LiBiZrTiO6 (Cm)

LiBiZrTiO6 was derived from NaBiTi2O6 (P4/mmm; itself made from SrTiO3 by substitution) by relaxing it anew from a structure of space group C2/m, then replacing 50% of the Ti by Zr in an ordered pattern, then replacing Na by Li.

We optimised the atoms and lattice with plane-wave PBE in VASP, keeping the symmetry. We then ran the hybrid PBE0 (VASP) on the result. For comparison we relaxed it with the machine-learned potential MACE-MPA-0.

Computing times, on virtual CPUs of a shared server
Method | k-points | One run
PBE (VASP) | 5×5×5 | 4.9 min on 1 CPU
r2SCAN (VASP) | 5×5×5 | 5 min on 2 CPUs
PBE0 (VASP) | 3×3×3 | 7.5 min on 8 CPUs
MACE-MPA-0 | n/a | under 1 s on 1 CPU
One run is the wall time to compute the 10-atom cell from scratch, at fixed geometry with those k-points, plus any analysis of its bands, orbitals and charges, which differs between methods.

The PBE0 k-mesh misses a band edge, which was reached by a step of 0.17 eV along the PBE bands. Spin-orbit coupling is left out of the properties listed below, though the crystal holds Bi.

The crystal is monoclinic (Cm). Its primitive cell in fractional coordinates:
a, b, c = 5.932, 5.932, 5.528 Å; α, β, γ = 108.71°, 108.71°, 56.46°
O 0.8036 0.8036 0.0708
O 0.2031 0.2031 0.8939
O 0.8682 0.3616 0.3762
O 0.6213 0.1438 0.6337
O 0.1438 0.6213 0.6337
O 0.3616 0.8682 0.3762
Li 0.501 0.501 0.5193
Zr 0.7639 0.7639 0.3817
Ti 0.2359 0.2359 0.6122
Bi 0.9977 0.9977 0.0024

Property | Method and value
Band gap (eV) | PBE gives 3.03, PBE0 gives 5.14
Formation energy (eV/atom) | PBE gives −2.494, MACE-MPA-0 gives −2.597
Volume per atom (Å³) | PBE gives 15.10, MACE-MPA-0 gives 15.44
Bulk modulus (GPa) | MACE-MPA-0 gives 50
Harmonic-mean electron mass (m_e) | PBE gives 2.514
Harmonic-mean hole mass (m_e) | PBE gives 1.86

In PBE the gap is indirect; the valence edge is mainly O p; the conduction edge is mainly Ti d.

At 0 K, MACE-MPA-0 finds a vibration that is very soft or unstable.